Crystal record: Ca3Mg3Ag2Au4 (Cm)

Ca3Mg3Ag2Au4 was derived from CaMgAu2 (R-3m) by replacing 33.3% of the Au by Ag in an ordered pattern.

r2SCAN: meta-GGA DFT, gave the structure
HSE06: hybrid DFT, relaxed for itself
PBEsol: plane-wave DFT, relaxed for itself

Computing times, on virtual CPUs of a shared Intel Xeon server
Method | k-points | One run
r2SCAN | 6×6×6 | 4.8 min on 2 CPUs
PBEsol | 6×6×6 | 5.1 min on 1 CPU
HSE06 | 6×6×6 | 4.4 min on 16 CPUs
One run is the wall time to compute the 12-atom cell from scratch, at fixed geometry with those k-points, plus any analysis of its bands, orbitals and charges, which differs between methods.

HSE06 tends to make a metal's bands too wide and its moments too large, so a GGA is often nearer to measurement. The density of states is a broadened average over interpolated bands, and can be 20% or more from the value at the Fermi level itself.

Monoclinic, Cm (No. 8), with a = 8.111 Å, b = 14.078 Å, c = 5.422 Å, β = 120.3°
Mg 4b (0.159, 0.3364, 0.471), 2a (0.166, 0, 0.508)
Ca 4b (0.161, 0.1622, 0.004), 2a (0.680, 0, 0.001)
Ag 4b (0.386, 0.1673, 0.658)
Au 2a (0.879, 0, 0.639), 4b (0.458, 0.3287, 0.365), 2a (0.445, 0, 0.357)

At 0 K, r2SCAN finds no imaginary vibration at the zone centre, though the machine-learned potential PET-OMat-S finds a vibration that is very soft or unstable. Its r2SCAN energy of mixing from CaMgAu2 and CaMgAg2 in the R-3m structure is −12 meV/atom.

Formation energy (eV/atom): r2SCAN gives −0.550, HSE06 gives −0.509, PBEsol gives −0.522
Volume per atom (Å³): r2SCAN gives 22.28, HSE06 gives 22.84, PBEsol gives 21.46
Bulk modulus (GPa): PBEsol gives 41
Density of states within 0.4 eV of E_F (states/eV per atom): r2SCAN gives 0.43, HSE06 gives 0.38, PBEsol gives 0.45
Shear modulus (GPa): PBEsol gives 21
Debye temperature from elasticity (K): PBEsol gives 199

It has no band gap in r2SCAN. It has none in HSE06 either.